Orthorhombic CsCdI2Br from first principles

CsCdI2Br was derived from CsPbI2Br (P21/m) by relaxing it anew from a structure of space group P21/m, then replacing Pb by Cd.

How was it computed?
Structure relaxed by PBEsol in the program VASP. Also run on that structure: the hybrid HSE06@PBE (GPAW). Relaxed separately: the machine-learned potential PET-OMat-S.

Computing times, on virtual CPUs of a shared server
Method | k-points | One run
PBEsol (VASP) | 5×4×3 | not given
HSE06@PBE (GPAW) | 3×2×2 | 66 s on 2 CPUs
PET-OMat-S | n/a | under 1 s on 1 CPU
One run is the wall time to compute the 5-atom cell from scratch, at fixed geometry with those k-points, plus any analysis of its bands, orbitals and charges, which differs between methods.

The HSE06@PBE k-mesh misses a band edge, which was reached by a step of 0.62 eV along the PBEsol bands. Spin-orbit coupling is left out of the properties listed below, though the crystal holds I. The formation energy's elemental references include the Br2 molecule and the I2 molecule.

Where are the atoms?
The crystal is orthorhombic (Pmmm). Its primitive cell in fractional coordinates:
a, b, c = 4.341, 5.463, 7.959 Å; α, β, γ = 90°, 90°, 90°
Br 0.5 0.5 0
I 0 0 0.2582
I 0 0 0.7418
Cs 0.5 0.5 0.5
Cd 0.5 0 0

Cd has 2 Br at 2.73 and 4 I at 2.99 Å.

What is known of its stability?
At 0 K, PBEsol finds no imaginary vibration at the zone centre, though PET-OMat-S finds a vibration that is very soft or unstable.

What does the calculation predict?
Property | PBEsol | HSE06@PBE | PET-OMat-S
Band gap (eV) | 1.32 | 2.21 | n/a
Formation energy (eV/atom) | −1.181 | n/a | −1.152
Volume per atom (Å³) | 37.75 | n/a | 40.93
Bulk modulus (GPa) | n/a | n/a | 17
Highest TO phonon at Γ (cm⁻¹) | 159 | n/a | 135

In PBEsol the gap is nearly direct; the valence edge is mainly I p; the conduction edge is mainly Cd s and I p.